Monoclinic Mn4HgO8 from first principles

Mn4HgO8 was derived from Mn4ZnO8 (R-3m) by replacing Zn by Hg.

The geometry is from PBE (VASP, 520 eV cutoff) under symmetry constraints. Single-point runs followed with RPBE (GPAW).

Computing times, on virtual CPUs of a shared server
Method | k-points | One run
PBE (VASP) | 7×7×7 | not given
RPBE (GPAW) | 7×7×7 | 23 min on 8 CPUs
One run is the wall time to compute the 13-atom cell from scratch, at fixed geometry with those k-points, plus any analysis of its bands, orbitals and charges, which differs between methods.

The cell's proportions changed by 71% as it relaxed. A machine-learned potential finds that this structure, once disturbed, distorts and gains at least 9 meV per atom. Spin-orbit coupling is left out of the properties listed below, though the crystal holds Hg. The formation energy's elemental references include antiferromagnetic fcc Mn. Bulk Mn4HgO8 was computed with one antiparallel order, which can lower its symmetry. At its relaxed geometry under PBE, the parallel order ends within 15 meV per magnetic atom, so the true order is left open.

The crystal is monoclinic, C2/m (No. 12), with a = 9.946 Å, b = 5.745 Å, c = 8.930 Å, β = 108.6°. Its sites are O 8j (0.449, 0.250, 0.114), 4i (0.199, 0, 0.114), 4i (0.699, 0, 0.114); Mn 4e (1/4, 1/4, 0), 2b (0, 1/2, 0), 2a (0, 0, 0); Hg 2d (0, 1/2, 1/2).

Band gap (eV): PBE gives 0.15, RPBE gives 0.23
Formation energy (eV/atom): PBE gives −1.526
Volume per atom (Å³): PBE gives 18.60

Local-orbital revPBE in the program SIESTA has no result, as its relaxation didn't settle in 14 steps.

The machine-learned potential MACE-MPA-0 relaxes the crystal into a higher symmetry, or very nearly so.